Crystal record: Pd2TeSe3 (P21)

The starting structure is that of PdSe2 (Pbca), with 1/4 of the Se replaced by Te in one ordered arrangement.

rev-vdW-DF2: plane-wave DFT (Quantum ESPRESSO), gave the structure

Computing times, on virtual CPUs of a shared server
Method | k-points | One run
rev-vdW-DF2 (Quantum ESPRESSO) | 4×3×4 | 4.9 min on 8 CPUs
r2SCAN (GPAW) | 4×3×4 | not given
HSEsol (VASP) | 3×2×2 | not given
One run is the wall time to compute the 12-atom cell from scratch, at fixed geometry with those k-points, plus any analysis of its bands, orbitals and charges, which differs between methods.

The cell's proportions changed by 48% as it relaxed. It slid into another structure than the one on which the other cells were built, so they differ from it in more than one way.

{"space_group": "P21 (No. 4)", "abc_angstrom": [6.294, 6.367, 6.392], "angles": [90, 91.21, 90], "sites": [["Se", "2a", 0.6356, 0.1166, 0.1129], ["Se", "2a", 0.1363, 0.3849, 0.1139], ["Se", "2a", 0.3714, 0.1165, 0.6192], ["Pd", "2a", 0.2547, 0.0063, 0.9906], ["Pd", "2a", 0.2623, 0.4964, 0.5013], ["Te", "2a", 0.1258, 0.8794, 0.3726]]}

Formation energy (eV/atom): rev-vdW-DF2 gives −0.245
Volume per atom (Å³): rev-vdW-DF2 gives 21.34

It has no band gap in rev-vdW-DF2.